Relaxed structures: Sr2BiTaO6

In Sr2BiTaO6, every Sr atom was replaced by Ba or Pb. Each began in the structure of Sr2BiTaO6, and the atoms and the lattice relaxed within its symmetry.

Ba2BiTaO6 (P4/mmm), unstable to distortion according to a learned potential, relaxed in PBE:
{"group": "P4/mmm", "cell": {"a": 4.323, "c": 8.705}, "sites": [["Ba", "2g", 0, 0, 0.2534], ["Bi", "1d", 0.5, 0.5, 0.5], ["O", "2e", 0, 0.5, 0.5], ["O", "2f", 0, 0.5, 0], ["O", "2h", 0.5, 0.5, 0.2217], ["Ta", "1c", 0.5, 0.5, 0]]}

Pb2BiTaO6 (P4/mmm), unstable to distortion according to a learned potential, relaxed in PBE:
{"group": "P4/mmm", "cell": {"a": 4.278, "c": 8.59}, "sites": [["Bi", "1d", 0.5, 0.5, 0.5], ["O", "2e", 0, 0.5, 0.5], ["O", "2f", 0, 0.5, 0], ["O", "2h", 0.5, 0.5, 0.2248], ["Pb", "2g", 0, 0, 0.2611], ["Ta", "1c", 0.5, 0.5, 0]]}

Ba2BiTaO6 (P4/mmm), held on the lattice of Sr2BiTaO6, relaxed in PBE:
{"group": "P4/mmm", "cell": {"a": 4.275, "c": 8.559}, "sites": [["Ba", "2g", 0, 0, 0.2517], ["Bi", "1d", 0.5, 0.5, 0.5], ["O", "2e", 0, 0.5, 0.5], ["O", "2f", 0, 0.5, 0], ["O", "2h", 0.5, 0.5, 0.2246], ["Ta", "1c", 0.5, 0.5, 0]]}
